Relaxed structures: CaLaAuSi3

Biaxial strain was applied to CaLaAuSi3 in the (001) plane. Positive strain is tensile. Indices refer to the conventional cell of the ordered crystal (Amm2). The atoms and the rest of the lattice relaxed, so that the only stress is the imposed one.

CaLaAuSi3 (Amm2), -0.75% biaxial strain in the (001) plane, relaxed in r2SCAN (VASP):
{"group": "Amm2", "cell": {"a": 4.214, "b": 8.702, "c": 14.266}, "sites": [["Au", "2a", 0, 0, 0.1737], ["Au", "2b", 0.5, 0, 0.9086], ["Ca", "4e", 0.5, 0.2464, 0.2494], ["La", "4d", 0, 0.2488, 0.0007], ["Si", "2a", 0, 0, 0.3422], ["Si", "2a", 0, 0, 0.6609], ["Si", "2a", 0, 0, 0.8256], ["Si", "2b", 0.5, 0, 0.0828], ["Si", "2b", 0.5, 0, 0.4212], ["Si", "2b", 0.5, 0, 0.5846]]}

CaLaAuSi3 (Amm2), -0.75% biaxial strain in the (001) plane, relaxed in LDA (VASP):
{"group": "Amm2", "cell": {"a": 4.162, "b": 8.44, "c": 14.161}, "sites": [["Au", "2a", 0, 0, 0.1731], ["Au", "2b", 0.5, 0, 0.909], ["Ca", "4e", 0.5, 0.2463, 0.2491], ["La", "4d", 0, 0.2495, 0.0013], ["Si", "2a", 0, 0, 0.3408], ["Si", "2a", 0, 0, 0.6623], ["Si", "2a", 0, 0, 0.8264], ["Si", "2b", 0.5, 0, 0.0827], ["Si", "2b", 0.5, 0, 0.4205], ["Si", "2b", 0.5, 0, 0.5845]]}

CaLaAuSi3 (Amm2), -1.5% biaxial strain in the (001) plane, relaxed in r2SCAN (VASP):
{"group": "Amm2", "cell": {"a": 4.183, "b": 8.636, "c": 14.331}, "sites": [["Au", "2a", 0, 0, 0.1743], ["Au", "2b", 0.5, 0, 0.9091], ["Ca", "4e", 0.5, 0.2467, 0.2493], ["La", "4d", 0, 0.249, 0.0008], ["Si", "2a", 0, 0, 0.342], ["Si", "2a", 0, 0, 0.6612], ["Si", "2a", 0, 0, 0.8251], ["Si", "2b", 0.5, 0, 0.0827], ["Si", "2b", 0.5, 0, 0.4212], ["Si", "2b", 0.5, 0, 0.5841]]}

CaLaAuSi3 (Amm2), -1.5% biaxial strain in the (001) plane, relaxed in LDA (VASP):
{"group": "Amm2", "cell": {"a": 4.131, "b": 8.376, "c": 14.236}, "sites": [["Au", "2a", 0, 0, 0.1736], ["Au", "2b", 0.5, 0, 0.9095], ["Ca", "4e", 0.5, 0.2466, 0.249], ["La", "4d", 0, 0.2496, 0.0013], ["Si", "2a", 0, 0, 0.3404], ["Si", "2a", 0, 0, 0.6627], ["Si", "2a", 0, 0, 0.826], ["Si", "2b", 0.5, 0, 0.0826], ["Si", "2b", 0.5, 0, 0.4206], ["Si", "2b", 0.5, 0, 0.584]]}

CaLaAuSi3 (Amm2), -2.25% biaxial strain in the (001) plane, relaxed in r2SCAN (VASP):
{"group": "Amm2", "cell": {"a": 4.151, "b": 8.57, "c": 14.398}, "sites": [["Au", "2a", 0, 0, 0.1747], ["Au", "2b", 0.5, 0, 0.9095], ["Ca", "4e", 0.5, 0.247, 0.2493], ["La", "4d", 0, 0.2492, 0.0009], ["Si", "2a", 0, 0, 0.3416], ["Si", "2a", 0, 0, 0.6616], ["Si", "2a", 0, 0, 0.8248], ["Si", "2b", 0.5, 0, 0.0825], ["Si", "2b", 0.5, 0, 0.4212], ["Si", "2b", 0.5, 0, 0.5838]]}

CaLaAuSi3 (Amm2), -2.25% biaxial strain in the (001) plane, relaxed in LDA (VASP):
{"group": "Amm2", "cell": {"a": 4.1, "b": 8.312, "c": 14.319}, "sites": [["Au", "2a", 0, 0, 0.174], ["Au", "2b", 0.5, 0, 0.9101], ["Ca", "4e", 0.5, 0.247, 0.249], ["La", "4d", 0, 0.2497, 0.0014], ["Si", "2a", 0, 0, 0.3398], ["Si", "2a", 0, 0, 0.6632], ["Si", "2a", 0, 0, 0.8256], ["Si", "2b", 0.5, 0, 0.0824], ["Si", "2b", 0.5, 0, 0.4205], ["Si", "2b", 0.5, 0, 0.5835]]}

CaLaAuSi3 (Amm2), -2.25% biaxial strain in the (001) plane, other dimensions held, relaxed in r2SCAN (VASP):
{"group": "Amm2", "cell": {"a": 4.151, "b": 8.57, "c": 14.202}, "sites": [["Au", "2a", 0, 0, 0.1743], ["Au", "2b", 0.5, 0, 0.909], ["Ca", "4e", 0.5, 0.2468, 0.2493], ["La", "4d", 0, 0.2492, 0.0008], ["Si", "2a", 0, 0, 0.3419], ["Si", "2a", 0, 0, 0.6613], ["Si", "2a", 0, 0, 0.825], ["Si", "2b", 0.5, 0, 0.0828], ["Si", "2b", 0.5, 0, 0.421], ["Si", "2b", 0.5, 0, 0.5843]]}

CaLaAuSi3 (Amm2), -2.25% biaxial strain in the (001) plane, other dimensions held, relaxed in LDA (VASP):
{"group": "Amm2", "cell": {"a": 4.1, "b": 8.312, "c": 14.087}, "sites": [["Au", "2a", 0, 0, 0.1736], ["Au", "2b", 0.5, 0, 0.9094], ["Ca", "4e", 0.5, 0.2468, 0.249], ["La", "4d", 0, 0.2497, 0.0013], ["Si", "2a", 0, 0, 0.3405], ["Si", "2a", 0, 0, 0.6627], ["Si", "2a", 0, 0, 0.8257], ["Si", "2b", 0.5, 0, 0.0827], ["Si", "2b", 0.5, 0, 0.4204], ["Si", "2b", 0.5, 0, 0.5843]]}
